Crystal record: MgCuN (F-43m)

The starting structure is that of LiMgBi (F-43m), with Li replaced by Cu and Bi replaced by N.

We optimised the atoms and lattice with plane-wave PBE in ABINIT, keeping the symmetry. For comparison we relaxed it with the machine-learned potential PET-OMat-S, LAK (VASP) and PBEsol (Quantum ESPRESSO).

Computing times, on virtual CPUs of a shared server
Method | k-points | One run
PBE (ABINIT) | 12×12×12 | 2.9 min on 2 CPUs
PBEsol (Quantum ESPRESSO) | 12×12×12 | not given
LAK (VASP) | 12×12×12 | not given
HSEsol (VASP) | 6×6×6 | not given
PET-OMat-S | n/a | under 1 s on 1 CPU
One run is the wall time to compute the 3-atom cell from scratch, at fixed geometry with those k-points, plus any analysis of its bands, orbitals and charges, which differs between methods.

A machine-learned potential finds that this structure, once disturbed, distorts and gains at least 164 meV per atom.

Property | PBE | PET-OMat-S | LAK | PBEsol
Formation energy (eV/atom) | 0.024 | −0.020 | −0.044 | −0.061
Volume per atom (Å³) | 11.45 | 11.35 | 11.31 | 10.96

It has no band gap in PBE. Local-orbital optB88-vdW in the program CP2K has no result, as it failed a test of convergence.

At 0 K, PET-OMat-S finds almost no stiffness against one strain. In PBE it is unstable against its elements.

The crystal is cubic (F-43m). Its primitive cell in JSON:
{"lattice_angstrom": [[0.0, 2.58, 2.58], [2.58, 0.0, 2.58], [2.58, 2.58, 0.0]], "species": ["N", "Mg", "Cu"], "fractional": [[0.25, 0.25, 0.25], [0.5, 0.5, 0.5], [0.0, 0.0, 0.0]]}